Relaxed structures: ZrInTe

In ZrInTe, one Te atom in 8 was replaced by P, Se or I. All runs used one cell of 24 atoms, in which the atoms and the lattice relaxed.

ZrInTe (P4/nmm), relaxed in r2SCAN:
{"group": "P4/nmm", "origin": 2, "cell": {"a": 4.035, "c": 8.967}, "sites": [["In", "2a", 0.25, 0.75, 0], ["Te", "2c", 0.25, 0.25, 0.6216], ["Zr", "2c", 0.25, 0.25, 0.2714]]}

ZrInTe (P4/nmm), relaxed in PBEsol:
{"group": "P4/nmm", "origin": 2, "cell": {"a": 3.989, "c": 8.828}, "sites": [["In", "2a", 0.25, 0.75, 0], ["Te", "2c", 0.25, 0.25, 0.6205], ["Zr", "2c", 0.25, 0.25, 0.272]]}

ZrInTe (P4/nmm), relaxed in r2SCAN+SOC:
{"group": "P4/nmm", "origin": 2, "cell": {"a": 4.034, "c": 8.968}, "sites": [["In", "2a", 0.25, 0.75, 0], ["Te", "2c", 0.25, 0.25, 0.6215], ["Zr", "2c", 0.25, 0.25, 0.2712]]}

ZrInTe (P4/nmm), relaxed in HSE06:
{"group": "P4/nmm", "origin": 2, "cell": {"a": 4.013, "c": 8.931}, "sites": [["In", "2a", 0.25, 0.75, 0], ["Te", "2c", 0.25, 0.25, 0.6186], ["Zr", "2c", 0.25, 0.25, 0.2727]]}

ZrInTe (P4/nmm), relaxed in HSEsol:
{"group": "P4/nmm", "origin": 2, "cell": {"a": 3.976, "c": 8.843}, "sites": [["In", "2a", 0.25, 0.75, 0], ["Te", "2c", 0.25, 0.25, 0.6189], ["Zr", "2c", 0.25, 0.25, 0.2723]]}

P substituting for Te in ZrInTe (P4/nmm), 1 in 8, relaxed in r2SCAN (doubtful: the result may have an error that comes from the set-up or the analysis):
{"group": "I4mm", "cell": {"a": 8.007, "c": 18.017}, "sites": [["In", "8d", 0, 0.2506, 0.9946], ["In", "8d", 0, 0.2514, 0.503], ["P", "2a", 0, 0, 0.3484], ["Te", "2a", 0, 0, 0.8092], ["Te", "4b", 0, 0.5, 0.3083], ["Te", "8c", 0.2443, 0.2443, 0.1887], ["Zr", "2a", 0, 0, 0.1278], ["Zr", "2a", 0, 0, 0.637], ["Zr", "4b", 0, 0.5, 0.135], ["Zr", "8c", 0.2351, 0.2351, 0.3615]]}

P substituting for Te in ZrInTe (P4/nmm), 1 in 8, relaxed in PBEsol (doubtful: the result may have an error that comes from the set-up or the analysis):
{"group": "I4mm", "cell": {"a": 7.923, "c": 17.692}, "sites": [["In", "8d", 0, 0.2504, 0.9951], ["In", "8d", 0, 0.251, 0.5026], ["P", "2a", 0, 0, 0.3451], ["Te", "2a", 0, 0, 0.8097], ["Te", "4b", 0, 0.5, 0.308], ["Te", "8c", 0.2456, 0.2456, 0.189], ["Zr", "2a", 0, 0, 0.1307], ["Zr", "2a", 0, 0, 0.6371], ["Zr", "4b", 0, 0.5, 0.1351], ["Zr", "8c", 0.2352, 0.2352, 0.3612]]}

P substituting for Te in ZrInTe (P4/nmm), 1 in 8, relaxed in r2SCAN+SOC (doubtful: the result may have an error that comes from the set-up or the analysis):
{"group": "I4mm", "cell": {"a": 8.007, "c": 18.005}, "sites": [["In", "8d", 0, 0.2507, 0.9947], ["In", "8d", 0, 0.2513, 0.5029], ["P", "2a", 0, 0, 0.3482], ["Te", "2a", 0, 0, 0.8094], ["Te", "4b", 0, 0.5, 0.3084], ["Te", "8c", 0.2443, 0.2443, 0.1886], ["Zr", "2a", 0, 0, 0.1277], ["Zr", "2a", 0, 0, 0.6369], ["Zr", "4b", 0, 0.5, 0.1349], ["Zr", "8c", 0.2349, 0.2349, 0.3615]]}

P substituting for Te in ZrInTe (P4/nmm), 1 in 8, relaxed in HSE06 (doubtful: the result may have an error that comes from the set-up or the analysis):
{"group": "I4mm", "cell": {"a": 7.969, "c": 17.918}, "sites": [["In", "8d", 0, 0.2506, 0.9946], ["In", "8d", 0, 0.2514, 0.5031], ["P", "2a", 0, 0, 0.3487], ["Te", "2a", 0, 0, 0.8082], ["Te", "4b", 0, 0.5, 0.307], ["Te", "8c", 0.2445, 0.2445, 0.1896], ["Zr", "2a", 0, 0, 0.1286], ["Zr", "2a", 0, 0, 0.6374], ["Zr", "4b", 0, 0.5, 0.1353], ["Zr", "8c", 0.2352, 0.2352, 0.3609]]}

P substituting for Te in ZrInTe (P4/nmm), 1 in 8, relaxed in HSEsol (doubtful: the result may have an error that comes from the set-up or the analysis):
{"group": "I4mm", "cell": {"a": 7.896, "c": 17.741}, "sites": [["In", "8d", 0, 0.2504, 0.9949], ["In", "8d", 0, 0.2514, 0.5028], ["P", "2a", 0, 0, 0.3483], ["Te", "2a", 0, 0, 0.8082], ["Te", "4b", 0, 0.5, 0.307], ["Te", "8c", 0.2448, 0.2448, 0.1896], ["Zr", "2a", 0, 0, 0.1293], ["Zr", "2a", 0, 0, 0.637], ["Zr", "4b", 0, 0.5, 0.1351], ["Zr", "8c", 0.236, 0.236, 0.361]]}

Se substituting for Te in ZrInTe (P4/nmm), 1 in 8, relaxed in r2SCAN:
{"group": "I4mm", "cell": {"a": 8.031, "c": 17.892}, "sites": [["In", "8d", 0, 0.2498, 0.9992], ["In", "8d", 0, 0.2498, 0.5004], ["Se", "2a", 0, 0, 0.3119], ["Te", "2a", 0, 0, 0.8125], ["Te", "4b", 0, 0.5, 0.3102], ["Te", "8c", 0.2492, 0.2492, 0.1898], ["Zr", "2a", 0, 0, 0.1371], ["Zr", "2a", 0, 0, 0.637], ["Zr", "4b", 0, 0.5, 0.1352], ["Zr", "8c", 0.2426, 0.2426, 0.3632]]}

Se substituting for Te in ZrInTe (P4/nmm), 1 in 8, relaxed in PBEsol:
{"group": "I4mm", "cell": {"a": 7.943, "c": 17.605}, "sites": [["In", "8d", 0, 0.2497, 0.9991], ["In", "8d", 0, 0.2498, 0.5005], ["Se", "2a", 0, 0, 0.3109], ["Te", "2a", 0, 0, 0.8123], ["Te", "4b", 0, 0.5, 0.3098], ["Te", "8c", 0.2496, 0.2496, 0.1902], ["Zr", "2a", 0, 0, 0.1379], ["Zr", "2a", 0, 0, 0.6373], ["Zr", "4b", 0, 0.5, 0.1355], ["Zr", "8c", 0.2425, 0.2425, 0.3629]]}

Se substituting for Te in ZrInTe (P4/nmm), 1 in 8, relaxed in r2SCAN+SOC:
{"group": "I4mm", "cell": {"a": 8.032, "c": 17.883}, "sites": [["In", "8d", 0, 0.2498, 0.9992], ["In", "8d", 0, 0.2498, 0.5004], ["Se", "2a", 0, 0, 0.312], ["Te", "2a", 0, 0, 0.8125], ["Te", "4b", 0, 0.5, 0.3102], ["Te", "8c", 0.2493, 0.2493, 0.1898], ["Zr", "2a", 0, 0, 0.1371], ["Zr", "2a", 0, 0, 0.6369], ["Zr", "4b", 0, 0.5, 0.1352], ["Zr", "8c", 0.2425, 0.2425, 0.3633]]}

Se substituting for Te in ZrInTe (P4/nmm), 1 in 8, relaxed in HSE06:
{"group": "I4mm", "cell": {"a": 7.985, "c": 17.854}, "sites": [["In", "8d", 0, 0.2497, 0.9993], ["In", "8d", 0, 0.2499, 0.5004], ["Se", "2a", 0, 0, 0.3096], ["Te", "2a", 0, 0, 0.8106], ["Te", "4b", 0, 0.5, 0.3083], ["Te", "8c", 0.2493, 0.2493, 0.1916], ["Zr", "2a", 0, 0, 0.1383], ["Zr", "2a", 0, 0, 0.6378], ["Zr", "4b", 0, 0.5, 0.136], ["Zr", "8c", 0.2426, 0.2426, 0.3625]]}

Se substituting for Te in ZrInTe (P4/nmm), 1 in 8, relaxed in HSEsol:
{"group": "I4mm", "cell": {"a": 7.915, "c": 17.653}, "sites": [["In", "8d", 0, 0.2497, 0.9993], ["In", "8d", 0, 0.2499, 0.5004], ["Se", "2a", 0, 0, 0.3097], ["Te", "2a", 0, 0, 0.8111], ["Te", "4b", 0, 0.5, 0.3086], ["Te", "8c", 0.2494, 0.2494, 0.1912], ["Zr", "2a", 0, 0, 0.1383], ["Zr", "2a", 0, 0, 0.6376], ["Zr", "4b", 0, 0.5, 0.1358], ["Zr", "8c", 0.2427, 0.2427, 0.3627]]}

I substituting for Te in ZrInTe (P4/nmm), 1 in 8, relaxed in r2SCAN:
{"group": "I4mm", "cell": {"a": 8.084, "c": 17.955}, "sites": [["I", "2a", 0, 0, 0.3107], ["In", "8d", 0, 0.25, 0.4995], ["In", "8d", 0, 0.2501, 0.0004], ["Te", "2a", 0, 0, 0.8108], ["Te", "4b", 0, 0.5, 0.3106], ["Te", "8c", 0.2499, 0.2499, 0.6891], ["Zr", "2a", 0, 0, 0.1338], ["Zr", "2a", 0, 0, 0.635], ["Zr", "4b", 0, 0.5, 0.1351], ["Zr", "8c", 0.2453, 0.2453, 0.8655]]}

I substituting for Te in ZrInTe (P4/nmm), 1 in 8, relaxed in PBEsol:
{"group": "I4mm", "cell": {"a": 7.99, "c": 17.662}, "sites": [["I", "2a", 0, 0, 0.3099], ["In", "8d", 0, 0.25, 0.0005], ["In", "8d", 0, 0.25, 0.4995], ["Te", "2a", 0, 0, 0.8103], ["Te", "4b", 0, 0.5, 0.3099], ["Te", "8c", 0.2497, 0.2497, 0.6897], ["Zr", "2a", 0, 0, 0.1347], ["Zr", "2a", 0, 0, 0.6356], ["Zr", "4b", 0, 0.5, 0.1354], ["Zr", "8c", 0.2463, 0.2463, 0.865]]}

I substituting for Te in ZrInTe (P4/nmm), 1 in 8, relaxed in r2SCAN+SOC:
{"group": "I4mm", "cell": {"a": 8.083, "c": 17.954}, "sites": [["I", "2a", 0, 0, 0.3107], ["In", "8d", 0, 0.25, 0.4996], ["In", "8d", 0, 0.25, 0.0004], ["Te", "2a", 0, 0, 0.8107], ["Te", "4b", 0, 0.5, 0.3106], ["Te", "8c", 0.2499, 0.2499, 0.6891], ["Zr", "2a", 0, 0, 0.1337], ["Zr", "2a", 0, 0, 0.635], ["Zr", "4b", 0, 0.5, 0.1351], ["Zr", "8c", 0.2453, 0.2453, 0.8656]]}

I substituting for Te in ZrInTe (P4/nmm), 1 in 8, relaxed in HSE06:
{"group": "I4mm", "cell": {"a": 8.036, "c": 17.903}, "sites": [["I", "2a", 0, 0, 0.3099], ["In", "8d", 0, 0.2495, 0.0003], ["In", "8d", 0, 0.2504, 0.4997], ["Te", "2a", 0, 0, 0.8077], ["Te", "4b", 0, 0.5, 0.3083], ["Te", "8c", 0.2499, 0.2499, 0.1912], ["Zr", "2a", 0, 0, 0.135], ["Zr", "2a", 0, 0, 0.6358], ["Zr", "4b", 0, 0.5, 0.1359], ["Zr", "8c", 0.2455, 0.2455, 0.8646]]}

I substituting for Te in ZrInTe (P4/nmm), 1 in 8, relaxed in HSEsol:
{"group": "I4mm", "cell": {"a": 7.96, "c": 17.73}, "sites": [["I", "2a", 0, 0, 0.3095], ["In", "8d", 0, 0.2497, 0.0003], ["In", "8d", 0, 0.2503, 0.4997], ["Te", "2a", 0, 0, 0.8082], ["Te", "4b", 0, 0.5, 0.3083], ["Te", "8c", 0.25, 0.25, 0.6912], ["Zr", "2a", 0, 0, 0.135], ["Zr", "2a", 0, 0, 0.6357], ["Zr", "4b", 0, 0.5, 0.1357], ["Zr", "8c", 0.2462, 0.2462, 0.8647]]}
